Computed properties of Fe2Pt2Cu3Ni3 (Pm)

Fe2Pt2Cu3Ni3 was built from FePtNi3 (R3m; itself made from Ni by substitution) by replacing 50% of the Ni by Cu in an ordered pattern.

Structure relaxed by PBEsol in the program VASP. Also run on that structure: r2SCAN (VASP). Relaxed separately: the machine-learned potential MACE-MPA-0.

Computing times, on virtual CPUs of a shared AMD EPYC server
Method | k-points | One run
PBEsol (VASP) | 11×7×3 | 3.1 min on 16 CPUs
r2SCAN (VASP) | 11×7×3 | 14 min on 16 CPUs
rMS-RPBEl (VASP) | 11×7×3 | 12 min on 16 CPUs
MACE-MPA-0 | n/a | under 1 s on 1 CPU
One run is the wall time to compute the 10-atom cell from scratch, at fixed geometry with those k-points, plus any analysis of its bands, orbitals and charges, which differs between methods.

The density of states is a broadened average over interpolated bands, and can be 20% or more from the value at the Fermi level itself. The spins were started parallel, and another order may lie lower.

data_Fe2Pt2Cu3Ni3
_symmetry_space_group_name_H-M 'Pm'
_symmetry_Int_Tables_number 6
_cell_length_a 4.506
_cell_length_b 2.611
_cell_length_c 10.37
_cell_angle_alpha 90
_cell_angle_beta 98.38
_cell_angle_gamma 90
loop_
_atom_site_label
_atom_site_fract_x
_atom_site_fract_y
_atom_site_fract_z
Fe1 0.903 0.5 0.2114
Fe2 0.4066 0 0.2115
Ni1 0.804 0 0.4004
Cu1 0.3012 0.5 0.4075
Ni2 0.1994 0 0.5974
Cu2 0.6995 0.5 0.5968
Cu3 0.094 0.5 0.7866
Ni3 0.5902 0 0.7877
Pt1 0.0005 0 0.0011
Pt2 0.5015 0.5 0.9997

At 0 K, MACE-MPA-0 finds no imaginary vibration in a supercell of 80 atoms. In PBEsol it is unstable against its elements.

Formation energy (eV/atom): PBEsol gives 0.033, MACE-MPA-0 gives 0.007
Spin moment per atom (μB): PBEsol gives 0.70, r2SCAN gives 0.79
Volume per atom (Å³): PBEsol gives 12.07, MACE-MPA-0 gives 12.76
Bulk modulus (GPa): MACE-MPA-0 gives 171
Density of states within 0.4 eV of E_F (states/eV per atom): PBEsol gives 1.07, r2SCAN gives 0.83

It has no band gap in PBEsol, and the states at the Fermi level are mainly Ni d and Fe d.